Relaxed structures: CaF2

In CaF2, every Ca atom was replaced by Ge, Cd, Ba or Pb. Each began in the structure of CaF2, and the atoms and the lattice relaxed within its symmetry.

GeF2 (Pnma), unstable to distortion according to a learned potential, relaxed in PBE (doubtful):
{"group": "Pnma", "cell": {"a": 6.885, "b": 3.504, "c": 8.776}, "sites": [["F", "4c", 0.0524, 0.75, 0.6143], ["F", "4c", 0.1605, 0.75, 0.0445], ["Ge", "4c", 0.2248, 0.75, 0.4485]]}

CdF2 (Pnma), relaxed in PBE (doubtful):
{"group": "Pnma", "cell": {"a": 5.862, "b": 3.693, "c": 7.208}, "sites": [["Cd", "4c", 0.2426, 0.75, 0.4041], ["F", "4c", 0.003, 0.25, 0.3482], ["F", "4c", 0.1338, 0.75, 0.091]]}

CdF2 (Pnma), held on the lattice of CaF2, relaxed in PBE:
{"group": "Pnma", "cell": {"a": 6.007, "b": 3.648, "c": 7.081}, "sites": [["Cd", "4c", 0.2437, 0.75, 0.4006], ["F", "4c", 0.0039, 0.75, 0.6551], ["F", "4c", 0.136, 0.75, 0.0856]]}
